Relaxed structures from a DFT study of Cl on O's site in PbTiO3 (P4mm)

They can include metastable forms and reference structures, such as a clean host or a free molecule. Learned potentials proposed many of the starting structures, and made any amorphous part.

A periodic cell (ClO35Pb12Ti12, charge +1), relaxed in r2SCAN:
60
Lattice="7.6846 -3.8423 4.4826 3.8423 7.6846 -4.4826 -3.8423 7.6846 4.4826" pbc="T T T"
O 3.826 5.766 -2.804
Ti 5.754 5.803 -2.389
O 1.923 5.822 -0.584
O 5.761 5.844 -0.622
O 1.993 9.594 -0.602
O 1.931 1.938 -0.512
Pb 3.957 3.964 0.022
Pb 7.671 3.848 0.115
Pb 3.757 7.633 0.139
Pb 7.725 7.597 0.129
Pb 0.003 7.694 0.133
Pb 0 11.506 0.132
Pb 3.754 11.568 0.135
Ti 1.914 1.922 1.449
O 1.917 -0.005 1.526
O -0.013 1.92 1.53
O 3.849 1.925 1.525
O 1.91 3.856 1.531
O 5.759 -0.016 1.672
O 7.671 1.912 1.701
O 9.602 3.836 1.668
O 5.757 3.866 1.676
O 3.847 5.744 1.713
O 7.69 5.749 1.735
O -0.024 5.758 1.677
O 1.893 7.673 1.738
O -0.005 9.604 1.724
O 1.898 11.532 1.738
O 5.761 7.676 1.766
O 3.837 9.595 1.753
Ti 5.728 1.93 2.083
Ti 9.587 1.928 2.135
Ti 1.911 5.721 2.115
Ti 9.631 5.753 2.118
Ti 5.772 5.784 2.197
Ti 1.946 9.603 2.182
Ti 5.754 9.592 2.211
O 5.709 -1.903 3.924
Cl 1.93 1.925 3.857
O 5.701 1.928 3.85
O -1.908 5.7 3.938
O 1.911 5.68 3.879
O 1.961 9.606 3.941
O 5.767 5.744 3.965
O 5.751 9.587 3.98
Pb 7.564 0.127 4.497
Pb 0.129 7.577 4.497
Pb 7.566 11.424 4.5
Pb 3.915 3.906 4.638
Pb 3.849 7.691 4.611
O 5.774 0.002 6.177
O 5.776 3.856 6.238
O 0.003 5.777 6.17
O 3.862 5.772 6.228
O 5.763 7.671 6.211
O 3.841 1.92 6.251
O 1.921 3.836 6.258
Ti 1.915 5.737 6.646
Ti 5.778 5.77 6.644
Ti 5.734 1.909 6.661

A periodic cell (ClO35Pb12Ti12, charge +1), relaxed in r2SCAN:
60
Lattice="7.6846 -3.8423 4.4826 3.8423 7.6846 -4.4826 -3.8423 7.6846 4.4826" pbc="T T T"
O 3.88 5.609 -2.777
Ti 5.763 5.409 -2.296
O 1.915 1.966 -0.558
O 1.965 5.798 -0.603
O 1.964 9.569 -0.625
O 5.763 5.51 -0.542
Pb 7.689 3.816 0.145
Pb 3.843 3.867 0.066
Pb 3.831 7.683 0.078
Pb 7.723 7.689 0.122
Pb 3.845 11.502 0.061
O 9.707 3.831 1.639
O 1.902 4.015 1.629
O 1.927 7.688 1.616
O 5.801 7.68 1.628
O 1.92 11.355 1.62
O 5.673 0.007 1.699
O 7.691 1.9 1.713
O 3.804 2.033 1.736
O 0.033 2.069 1.695
O 5.784 3.839 1.701
O 7.715 5.735 1.655
O -0.005 5.816 1.69
O 3.847 5.791 1.699
O -0.003 9.555 1.706
O 3.85 9.568 1.702
Cl 1.854 -0.001 1.86
Ti 5.736 1.938 2.145
Ti 9.649 1.911 2.129
Ti 5.774 5.763 2.103
Ti 9.653 5.77 2.106
Ti 1.92 5.855 2.148
Ti 5.768 9.595 2.099
Ti 1.922 2.276 2.193
Ti 1.916 9.52 2.152
O 5.806 -1.944 3.911
O 5.762 1.94 3.905
O 1.913 2.167 3.948
O -1.931 5.726 3.898
O 5.799 5.787 3.866
O 1.869 5.863 3.919
O 1.872 9.52 3.922
O 5.846 9.592 3.873
Pb 7.51 11.514 4.366
Pb 7.639 0.056 4.516
Pb 7.625 3.854 4.538
Pb 7.628 7.631 4.507
Pb 0.127 7.684 4.467
Pb 3.873 3.87 4.615
Pb 3.878 7.68 4.627
O 5.74 0.02 6.128
O 3.845 1.931 6.137
O 1.946 3.849 6.211
O 5.729 3.859 6.194
O -0.035 5.655 6.213
O 3.817 5.799 6.194
O 5.765 7.67 6.152
Ti 5.768 1.926 6.631
Ti 1.888 5.761 6.623
Ti 5.761 5.774 6.66

A periodic cell (ClO68Pb23Ti23, charge +1), relaxed in r2SCAN:
115
Lattice="-11.5269 3.8423 0 0 -11.5269 4.4826 -3.8423 7.6846 8.9651" pbc="T T T"
O -9.604 3.839 1.499
O -9.604 0.015 1.649
O -1.919 -0.006 1.638
O -11.537 1.924 1.639
O -7.672 1.925 1.64
O -3.839 -1.925 1.655
O -5.757 0.006 1.657
O -3.833 1.923 1.662
Ti -9.604 -1.899 2.106
Ti -5.753 -1.914 2.091
Ti -1.926 -1.924 2.105
Ti -9.606 1.95 2.062
Ti -5.75 1.919 2.111
Ti -1.9 1.926 2.068
O -1.865 1.918 3.827
O -9.603 1.976 3.822
Cl -9.609 5.756 3.83
O -9.605 -5.758 3.94
O -5.724 -5.769 3.852
O -1.934 -5.745 3.858
O -9.604 -1.873 3.862
O -5.749 -1.906 3.856
O -1.924 -1.918 3.869
O -5.759 1.92 3.874
Pb -7.571 -7.789 4.469
Pb -11.634 -3.718 4.473
Pb -7.571 -3.722 4.473
Pb -3.841 -7.676 4.558
Pb -3.822 -3.834 4.562
Pb -11.521 0.024 4.57
Pb -7.689 0.014 4.569
Pb -3.843 0.003 4.57
Pb -7.619 3.749 4.588
Pb -11.612 3.762 4.597
Pb -3.848 3.832 4.569
Ti -9.607 -5.758 5.909
O -11.535 -5.755 5.986
O -7.674 -5.757 5.986
O -9.606 -3.823 5.985
O -5.762 -7.691 6.12
O -1.92 -7.667 6.128
O -3.85 -5.756 6.142
O -5.766 -3.828 6.124
O -11.541 -1.91 6.123
O -7.672 -1.912 6.126
O -9.606 0.001 6.136
O -5.749 -0.002 6.149
O -3.832 1.914 6.149
O -1.93 -3.838 6.155
O -3.839 -1.922 6.157
O -11.536 1.903 6.183
O -7.677 1.9 6.181
O -13.462 3.83 6.183
O -9.605 3.828 6.209
O -5.747 3.828 6.161
O -11.535 5.758 6.203
O -7.688 5.757 6.194
O -13.469 7.679 6.161
Ti -5.783 -5.758 6.553
Ti -1.937 -5.749 6.6
Ti -9.608 -1.935 6.554
Ti -5.751 -1.912 6.603
Ti -1.933 -1.931 6.644
Ti -9.609 1.921 6.634
Ti -5.745 1.905 6.624
Ti -13.439 5.753 6.633
Ti -5.79 5.752 6.597
Ti -9.614 5.751 6.661
O -5.818 -5.764 8.312
O -9.61 -1.974 8.313
O -13.454 -1.92 8.364
O -5.758 -1.927 8.366
O -13.46 1.905 8.404
O -9.615 1.9 8.392
O -5.747 1.904 8.382
O -13.456 5.757 8.393
O -9.607 5.755 8.423
O -5.767 5.751 8.359
O -13.465 9.575 8.354
Pb -7.69 0.003 9.039
Pb -7.689 3.843 9.038
Pb -3.84 3.828 9.039
Pb -3.953 7.581 8.952
Pb -11.528 7.671 9.041
Pb -7.702 7.691 9.04
Pb -3.842 -3.854 9.055
Pb -11.611 -3.781 9.066
Pb -7.612 -3.777 9.059
Pb -11.523 -0.002 9.052
Pb -3.841 0.001 9.056
Pb -11.527 3.843 9.057
O -3.855 -5.763 10.619
O -5.751 -3.84 10.646
O -11.538 -1.91 10.646
O -7.681 -1.91 10.627
O -9.608 -0.012 10.617
O -5.759 0.002 10.632
O -11.543 1.911 10.649
O -7.681 1.915 10.607
O -3.84 1.922 10.632
O -9.61 3.838 10.633
O -5.768 3.844 10.619
O -11.527 5.765 10.632
O -9.606 -3.848 10.676
O -3.828 -1.917 10.654
O -13.461 0.013 10.653
O -13.444 3.83 10.657
Ti -13.467 -1.923 11.084
Ti -9.601 -1.946 11.075
Ti -5.763 -1.912 11.088
Ti -13.448 1.923 11.088
Ti -9.595 1.913 11.061
Ti -5.767 1.932 11.06
O -9.591 -1.924 12.838
O -5.796 -1.913 12.841

A periodic cell (ClO35Pb12Ti12, charge +1), relaxed in HSE06:
60
Lattice="7.6846 -3.8423 4.4826 3.8423 7.6846 -4.4826 -3.8423 7.6846 4.4826" pbc="T T T"
O 3.827 5.767 -2.815
Ti 5.755 5.805 -2.392
O 5.762 5.846 -0.668
O 1.917 5.813 -0.619
O 1.992 9.59 -0.639
O 1.93 1.936 -0.502
Pb 11.415 3.743 0.046
Pb 3.954 3.959 0.045
Pb 7.672 3.846 0.142
Pb 3.759 7.63 0.168
Pb 7.727 7.598 0.163
Pb -0.005 7.7 0.169
Pb -0.006 11.499 0.165
Pb 3.757 11.571 0.162
O 1.918 0.008 1.524
O -0.001 1.92 1.532
Ti 1.915 1.923 1.463
O 3.839 1.925 1.521
O 1.911 3.845 1.525
O 5.757 -0.015 1.66
O 7.672 1.912 1.693
O 9.606 3.838 1.661
O 5.755 3.863 1.661
O 3.844 5.742 1.697
O 7.691 5.75 1.728
O -0.024 5.756 1.667
O 1.895 7.671 1.724
O -0.014 9.604 1.737
O 3.835 9.594 1.749
O 1.901 11.531 1.724
O 5.761 7.674 1.765
Ti 5.726 1.931 2.086
Ti 9.588 1.93 2.142
Ti 1.912 5.718 2.112
Ti 9.633 5.755 2.123
Ti 5.771 5.783 2.194
Ti 1.946 9.603 2.187
Ti 5.754 9.591 2.217
O 5.694 1.93 3.811
O 1.913 5.674 3.836
O 5.716 -1.902 3.894
Cl 1.935 1.929 3.865
O -1.91 5.709 3.909
O 5.765 5.744 3.92
O 1.957 9.602 3.905
O 5.748 9.583 3.946
Pb 7.566 0.124 4.525
Pb 0.124 7.581 4.524
Pb 3.856 7.683 4.644
Pb 3.919 3.914 4.674
O 5.775 0.003 6.171
O 5.774 3.863 6.248
O 0.002 5.779 6.158
O 3.865 5.771 6.243
O 5.763 7.665 6.222
O 3.844 1.923 6.254
O 1.92 3.841 6.258
Ti 5.734 1.911 6.671
Ti 1.913 5.739 6.656
Ti 5.776 5.772 6.682

A periodic cell (ClO35Pb12Ti12, net moment 1 μB), relaxed in HSE06:
60
Lattice="7.6846 -3.8423 4.4826 3.8423 7.6846 -4.4826 -3.8423 7.6846 4.4826" pbc="T T T"
Pb 3.783 7.593 -4.412
O 3.821 5.734 -2.812
Ti 5.751 5.792 -2.362
O 1.913 5.842 -0.648
O 5.762 5.828 -0.625
O 1.991 9.587 -0.648
O 1.932 1.934 -0.55
Pb 7.662 3.849 0.131
Pb 3.911 3.955 0.08
Pb 3.757 7.628 0.165
Pb 7.739 7.593 0.152
Pb -0.006 7.699 0.161
Pb -0.005 11.499 0.16
Pb 3.756 11.577 0.164
O 1.919 -0.116 1.523
O -0.039 1.92 1.533
Ti 1.916 1.927 1.535
O 3.88 1.926 1.534
O 1.91 3.968 1.518
O 9.604 3.836 1.642
O 5.756 -0.015 1.673
O 7.669 1.917 1.671
O 5.757 3.867 1.666
O 7.69 5.749 1.709
O -0.029 5.786 1.671
O 3.851 5.778 1.712
O 1.895 7.691 1.701
O -0.013 9.604 1.721
O 1.903 11.509 1.703
O 5.778 7.678 1.768
O 3.84 9.592 1.757
Ti 5.729 1.932 2.094
Ti 9.586 1.929 2.115
Ti 1.908 5.736 2.139
Ti 9.636 5.751 2.109
Ti 5.773 5.788 2.183
Ti 1.942 9.603 2.184
Ti 5.76 9.592 2.218
O 5.703 1.939 3.823
O 5.717 -1.901 3.89
Cl 1.932 1.926 3.915
O -1.907 5.68 3.886
O 1.913 5.694 3.875
O 5.767 5.744 3.91
O 1.954 9.603 3.902
O 5.754 9.579 3.947
Pb 7.615 0.116 4.55
Pb 0.079 7.588 4.565
Pb 3.836 7.679 4.639
Pb 3.917 3.918 4.668
O 5.774 0.003 6.156
O 3.846 1.919 6.246
O 5.762 3.855 6.231
O 0.009 5.743 6.178
O 3.857 5.771 6.224
O 5.749 7.672 6.201
O 1.933 3.836 6.265
Ti 5.735 1.909 6.651
Ti 1.917 5.735 6.654
Ti 5.775 5.773 6.671

A periodic cell (ClO35Pb12Ti12, charge +1), relaxed in DD-RSH-CAM:
60
Lattice="7.6846 -3.8423 4.4826 3.8423 7.6846 -4.4826 -3.8423 7.6846 4.4826" pbc="T T T"
O 3.824 5.766 -2.818
Ti 5.753 5.808 -2.401
O 5.758 5.847 -0.69
O 1.995 9.589 -0.658
O 1.916 5.817 -0.633
O 1.93 1.936 -0.494
Pb 11.413 3.741 0.06
Pb 3.956 3.961 0.059
Pb 7.672 3.845 0.155
Pb 3.757 7.632 0.182
Pb 7.727 7.596 0.179
Pb -0.008 7.705 0.188
Pb -0.01 11.494 0.184
Pb 3.755 11.57 0.178
O 1.919 0.01 1.516
O 0.002 1.921 1.525
Ti 1.916 1.924 1.456
O 3.838 1.926 1.513
O 1.911 3.844 1.517
O 5.757 -0.018 1.657
O 7.672 1.912 1.688
O 9.607 3.837 1.658
O 5.756 3.864 1.658
O 3.844 5.743 1.693
O -0.027 5.756 1.667
O 7.693 5.751 1.724
O 1.896 7.671 1.72
O 1.902 11.53 1.721
O 5.762 7.674 1.765
O -0.016 9.604 1.751
O 3.835 9.594 1.751
Ti 5.725 1.93 2.079
Ti 9.587 1.93 2.141
Ti 1.911 5.715 2.106
Ti 9.636 5.754 2.117
Ti 5.772 5.783 2.19
Ti 1.947 9.602 2.19
Ti 5.755 9.592 2.215
O 5.695 1.927 3.791
O 1.91 5.674 3.817
O 5.713 -1.901 3.883
Cl 1.937 1.931 3.858
O -1.91 5.705 3.9
O 5.765 5.743 3.903
O 1.959 9.601 3.895
O 5.751 9.584 3.933
Pb 7.564 0.126 4.539
Pb 0.127 7.579 4.537
Pb 3.924 3.918 4.695
Pb 3.861 7.681 4.661
O 5.775 0.004 6.168
O 0.003 5.779 6.155
O 5.763 7.662 6.231
O 3.845 1.924 6.256
O 1.921 3.842 6.258
O 5.774 3.866 6.258
O 3.868 5.77 6.253
Ti 5.733 1.91 6.676
Ti 1.912 5.738 6.659
Ti 5.775 5.773 6.7

A periodic cell (ClO35Pb12Ti12, net moment 1 μB), relaxed in DD-RSH-CAM:
60
Lattice="7.6846 -3.8423 4.4826 3.8423 7.6846 -4.4826 -3.8423 7.6846 4.4826" pbc="T T T"
Pb 3.78 7.59 -4.395
O 3.818 5.732 -2.813
Ti 5.749 5.794 -2.366
O 1.911 5.846 -0.662
O 1.989 9.585 -0.663
O 5.759 5.826 -0.644
O 1.932 1.936 -0.548
Pb 7.663 3.844 0.146
Pb -0.067 3.963 0.085
Pb 3.912 3.951 0.096
Pb 3.758 7.634 0.172
Pb 7.737 7.596 0.16
Pb -0.008 7.703 0.18
Pb -0.011 11.495 0.177
Pb 3.76 11.572 0.171
O 1.918 -0.118 1.515
O -0.043 1.921 1.531
Ti 1.916 1.927 1.534
O 3.881 1.925 1.531
O 1.91 3.971 1.511
O 9.602 3.836 1.642
O 5.758 -0.02 1.673
O 7.668 1.916 1.67
O 5.76 3.869 1.664
O -0.033 5.79 1.674
O 3.852 5.781 1.708
O 7.692 5.753 1.703
O 1.899 7.69 1.7
O -0.013 9.604 1.729
O 1.905 11.509 1.701
O 5.78 7.676 1.768
O 3.839 9.591 1.759
Ti 5.727 1.931 2.088
Ti 9.584 1.932 2.113
Ti 1.907 5.735 2.138
Ti 9.638 5.752 2.109
Ti 5.773 5.788 2.179
Ti 1.945 9.603 2.185
Ti 5.761 9.591 2.21
O 5.707 1.94 3.804
O 5.711 -1.9 3.883
Cl 1.935 1.927 3.894
O -1.907 5.674 3.877
O 1.913 5.694 3.859
O 5.767 5.742 3.894
O 1.96 9.601 3.889
O 5.756 9.577 3.929
Pb 0.082 7.589 4.582
Pb 3.915 3.917 4.682
Pb 3.838 7.681 4.659
O 5.771 0.006 6.155
O 5.76 3.861 6.236
O 0.01 5.739 6.175
O 3.858 5.767 6.231
O 5.748 7.671 6.206
O 3.85 1.922 6.25
O 1.934 3.838 6.269
Ti 5.735 1.909 6.655
Ti 1.915 5.733 6.659
Ti 5.776 5.776 6.685
